Relaxed structures: RuAl2

In RuAl2, one Ru atom in 8 was replaced by P or Br. All runs used one cell of 24 atoms, in which the atoms and the lattice relaxed.

P substituting for Ru in RuAl2 (Fddd), 1 in 8, relaxed in r2SCAN:
{"group": "I222", "cell": {"a": 8.03, "b": 8.96, "c": 9.322}, "sites": [["Al", "4e", 0.1685, 0, 0], ["Al", "4f", 0.1694, 0, 0.5], ["Al", "8k", 0.075, 0.2497, 0.3752], ["Al", "8k", 0.085, 0.2509, 0.8766], ["Al", "8k", 0.1749, 0.4945, 0.7523], ["P", "2b", 0, 0.5, 0.5], ["Ru", "2d", 0, 0.5, 0], ["Ru", "4i", 0, 0, 0.2464], ["Ru", "8k", 0.243, 0.2581, 0.1318]]}

P substituting for Ru in RuAl2 (Fddd), 1 in 8, relaxed in PBEsol:
{"group": "I222", "cell": {"a": 8.029, "b": 8.94, "c": 9.315}, "sites": [["Al", "4e", 0.1684, 0, 0], ["Al", "4f", 0.1695, 0, 0.5], ["Al", "8k", 0.0755, 0.2496, 0.3752], ["Al", "8k", 0.0844, 0.2509, 0.8763], ["Al", "8k", 0.1749, 0.4952, 0.7523], ["P", "2b", 0, 0.5, 0.5], ["Ru", "2d", 0, 0.5, 0], ["Ru", "4i", 0, 0, 0.2468], ["Ru", "8k", 0.2434, 0.2573, 0.131]]}

P substituting for Ru in RuAl2 (Fddd), 1 in 8, relaxed in HSE06:
{"group": "I222", "cell": {"a": 8.018, "b": 8.941, "c": 9.29}, "sites": [["Al", "4e", 0.168, 0, 0], ["Al", "4f", 0.1698, 0, 0.5], ["Al", "8k", 0.0738, 0.2497, 0.375], ["Al", "8k", 0.0851, 0.2513, 0.8766], ["Al", "8k", 0.1756, 0.4944, 0.7525], ["P", "2b", 0, 0.5, 0.5], ["Ru", "2d", 0, 0.5, 0], ["Ru", "4i", 0, 0, 0.2461], ["Ru", "8k", 0.2425, 0.2589, 0.1326]]}

Br substituting for Ru in RuAl2 (Fddd), 1 in 8, relaxed in r2SCAN:
{"group": "I222", "cell": {"a": 8.07, "b": 9.057, "c": 9.433}, "sites": [["Al", "4e", 0.1611, 0, 0], ["Al", "4f", 0.1696, 0, 0.5], ["Al", "8k", 0.0727, 0.2409, 0.3719], ["Al", "8k", 0.0876, 0.2507, 0.8777], ["Al", "8k", 0.1785, 0.4932, 0.759], ["Br", "2b", 0, 0.5, 0.5], ["Ru", "2d", 0, 0.5, 0], ["Ru", "4i", 0, 0, 0.245], ["Ru", "8k", 0.2429, 0.2595, 0.1326]]}

Br substituting for Ru in RuAl2 (Fddd), 1 in 8, relaxed in PBEsol:
{"group": "I222", "cell": {"a": 8.063, "b": 9.034, "c": 9.419}, "sites": [["Al", "4e", 0.1616, 0, 0], ["Al", "4f", 0.1697, 0, 0.5], ["Al", "8k", 0.0733, 0.2413, 0.372], ["Al", "8k", 0.0868, 0.2508, 0.8774], ["Al", "8k", 0.178, 0.4939, 0.7585], ["Br", "2b", 0, 0.5, 0.5], ["Ru", "2d", 0, 0.5, 0], ["Ru", "4i", 0, 0, 0.2453], ["Ru", "8k", 0.2432, 0.2588, 0.1319]]}
